Relaxed structures: AgGaS2

In AgGaS2, one Ga atom in 8 was replaced by B, C or Nb. All runs used one cell of 32 atoms, in which the atoms and the lattice relaxed.

AgGaS2 (I-42d), relaxed in r2SCAN0:
{"group": "I-42d", "cell": {"a": 5.765, "c": 10.321}, "sites": [["Ag", "4a", 0, 0, 0], ["Ga", "4b", 0, 0, 0.5], ["S", "8d", 0.2075, 0.75, 0.625]]}

B substituting for Ga in AgGaS2 (I-42d), 1 in 8, relaxed in r2SCAN:
{"group": "I-4", "cell": {"a": 8.093, "c": 20.306}, "sites": [["Ag", "4e", 0, 0, 0.2458], ["Ag", "4f", 0, 0.5, 0.5083], ["Ag", "8g", 0.2386, 0.2437, 0.129], ["B", "2c", 0, 0.5, 0.25], ["Ga", "2a", 0, 0, 0], ["Ga", "2b", 0, 0, 0.5], ["Ga", "2d", 0, 0.5, 0.75], ["Ga", "8g", 0.233, 0.2553, 0.3708], ["S", "8g", 0.0103, 0.2355, 0.4385], ["S", "8g", 0.0175, 0.7336, 0.6881], ["S", "8g", 0.0188, 0.7009, 0.1968], ["S", "8g", 0.0295, 0.2235, 0.9324]]}

B substituting for Ga in AgGaS2 (I-42d), 1 in 8, relaxed in PBEsol:
{"group": "I-4", "cell": {"a": 7.941, "c": 20.53}, "sites": [["Ag", "4e", 0, 0, 0.2463], ["Ag", "4f", 0, 0.5, 0.5079], ["Ag", "8g", 0.238, 0.2455, 0.129], ["B", "2c", 0, 0.5, 0.25], ["Ga", "2a", 0, 0, 0], ["Ga", "2b", 0, 0, 0.5], ["Ga", "2d", 0, 0.5, 0.75], ["Ga", "8g", 0.2339, 0.2555, 0.3709], ["S", "8g", 0.0076, 0.2396, 0.4387], ["S", "8g", 0.0135, 0.7368, 0.6879], ["S", "8g", 0.0158, 0.7038, 0.1972], ["S", "8g", 0.0245, 0.2273, 0.9324]]}

B substituting for Ga in AgGaS2 (I-42d), 1 in 8, relaxed in r2SCAN0:
{"group": "I-4", "cell": {"a": 8.107, "c": 20.162}, "sites": [["Ag", "4e", 0, 0, 0.2464], ["Ag", "4f", 0, 0.5, 0.5087], ["Ag", "8g", 0.2399, 0.245, 0.1288], ["B", "2c", 0, 0.5, 0.25], ["Ga", "2a", 0, 0, 0], ["Ga", "2b", 0, 0, 0.5], ["Ga", "2d", 0, 0.5, 0.75], ["Ga", "8g", 0.2332, 0.256, 0.3707], ["S", "8g", 0.0123, 0.2342, 0.4386], ["S", "8g", 0.0195, 0.6997, 0.1967], ["S", "8g", 0.0198, 0.7321, 0.6881], ["S", "8g", 0.0306, 0.2216, 0.9322]]}

B substituting for Ga in AgGaS2 (I-42d), 1 in 8, relaxed in HSE06:
{"group": "I-4", "cell": {"a": 8.111, "c": 20.434}, "sites": [["Ag", "4e", 0, 0, 0.2478], ["Ag", "4f", 0, 0.5, 0.5083], ["Ag", "8g", 0.2397, 0.2461, 0.1287], ["B", "2c", 0, 0.5, 0.25], ["Ga", "2a", 0, 0, 0], ["Ga", "2b", 0, 0, 0.5], ["Ga", "2d", 0, 0.5, 0.75], ["Ga", "8g", 0.2338, 0.2566, 0.3706], ["S", "8g", 0.0122, 0.2351, 0.4386], ["S", "8g", 0.0184, 0.6999, 0.1971], ["S", "8g", 0.019, 0.7324, 0.6879], ["S", "8g", 0.029, 0.2226, 0.9322]]}

C substituting for Ga in AgGaS2 (I-42d), 1 in 8, relaxed in r2SCAN:
{"group": "I-4", "cell": {"a": 8.104, "c": 20.294}, "sites": [["Ag", "4e", 0, 0, 0.2422], ["Ag", "4f", 0, 0.5, 0.5076], ["Ag", "8g", 0.2376, 0.2467, 0.1303], ["C", "2c", 0, 0.5, 0.25], ["Ga", "2a", 0, 0, 0], ["Ga", "2b", 0, 0, 0.5], ["Ga", "2d", 0, 0.5, 0.75], ["Ga", "8g", 0.2364, 0.2539, 0.371], ["S", "8g", 0.0121, 0.2352, 0.4382], ["S", "8g", 0.0175, 0.7347, 0.6888], ["S", "8g", 0.0202, 0.7007, 0.1978], ["S", "8g", 0.0255, 0.2246, 0.9326]]}

C substituting for Ga in AgGaS2 (I-42d), 1 in 8, relaxed in PBEsol:
{"group": "I-4", "cell": {"a": 7.954, "c": 20.503}, "sites": [["Ag", "4e", 0, 0, 0.2437], ["Ag", "4f", 0, 0.5, 0.5077], ["Ag", "8g", 0.2361, 0.2499, 0.1306], ["C", "2c", 0, 0.5, 0.25], ["Ga", "2a", 0, 0, 0], ["Ga", "2b", 0, 0, 0.5], ["Ga", "2d", 0, 0.5, 0.75], ["Ga", "8g", 0.2379, 0.254, 0.3712], ["S", "8g", 0.0099, 0.2394, 0.4384], ["S", "8g", 0.0133, 0.7378, 0.6887], ["S", "8g", 0.0174, 0.7022, 0.1986], ["S", "8g", 0.0192, 0.2281, 0.9323]]}

Nb substituting for Ga in AgGaS2 (I-42d), 1 in 8, spin-polarized, relaxed in r2SCAN:
{"group": "I-4", "cell": {"a": 8.137, "c": 21.043}, "sites": [["Ag", "4e", 0, 0, 0.2524], ["Ag", "4f", 0, 0.5, 0.0052], ["Ag", "8g", 0.2434, 0.2562, 0.1263], ["Ga", "2a", 0, 0, 0], ["Ga", "2b", 0, 0, 0.5], ["Ga", "2d", 0, 0.5, 0.75], ["Ga", "8g", 0.2389, 0.2553, 0.8778], ["Nb", "2c", 0, 0.5, 0.25], ["S", "8g", 0.0099, 0.2345, 0.9398], ["S", "8g", 0.0174, 0.7284, 0.6866], ["S", "8g", 0.0246, 0.2272, 0.4367], ["S", "8g", 0.0272, 0.7418, 0.1852]]}

Nb substituting for Ga in AgGaS2 (I-42d), 1 in 8, spin-polarized, relaxed in PBEsol:
{"group": "I-4", "cell": {"a": 7.987, "c": 21.238}, "sites": [["Ag", "4e", 0, 0, 0.2517], ["Ag", "4f", 0, 0.5, 0.0041], ["Ag", "8g", 0.2429, 0.2564, 0.1266], ["Ga", "2a", 0, 0, 0], ["Ga", "2b", 0, 0, 0.5], ["Ga", "2d", 0, 0.5, 0.75], ["Ga", "8g", 0.2394, 0.2555, 0.8777], ["Nb", "2c", 0, 0.5, 0.25], ["S", "8g", 0.0054, 0.2375, 0.9393], ["S", "8g", 0.0135, 0.7327, 0.6868], ["S", "8g", 0.0204, 0.2315, 0.4367], ["S", "8g", 0.0238, 0.7423, 0.1861]]}

Nb substituting for Ga in AgGaS2 (I-42d), 1 in 8, spin-polarized, relaxed in r2SCAN0:
{"group": "I-4", "cell": {"a": 8.153, "c": 20.921}, "sites": [["Ag", "4e", 0, 0, 0.2524], ["Ag", "4f", 0, 0.5, 0.0053], ["Ag", "8g", 0.2452, 0.7457, 0.3744], ["Ga", "2a", 0, 0, 0], ["Ga", "2b", 0, 0, 0.5], ["Ga", "2d", 0, 0.5, 0.75], ["Ga", "8g", 0.2394, 0.2552, 0.8777], ["Nb", "2c", 0, 0.5, 0.25], ["S", "8g", 0.0129, 0.2331, 0.9401], ["S", "8g", 0.0194, 0.7268, 0.6867], ["S", "8g", 0.0261, 0.2255, 0.4367], ["S", "8g", 0.0276, 0.7412, 0.1844]]}

Nb substituting for Ga in AgGaS2 (I-42d), 1 in 8, spin-polarized, relaxed in HSE06:
{"group": "I-4", "cell": {"a": 8.158, "c": 21.183}, "sites": [["Ag", "4e", 0, 0, 0.2517], ["Ag", "4f", 0, 0.5, 0.0044], ["Ag", "8g", 0.2456, 0.7457, 0.3743], ["Ga", "2a", 0, 0, 0], ["Ga", "2b", 0, 0, 0.5], ["Ga", "2d", 0, 0.5, 0.75], ["Ga", "8g", 0.2405, 0.2547, 0.8775], ["Nb", "2c", 0, 0.5, 0.25], ["S", "8g", 0.0125, 0.2334, 0.9397], ["S", "8g", 0.0187, 0.7281, 0.6868], ["S", "8g", 0.0245, 0.2269, 0.4368], ["S", "8g", 0.0265, 0.7402, 0.1849]]}
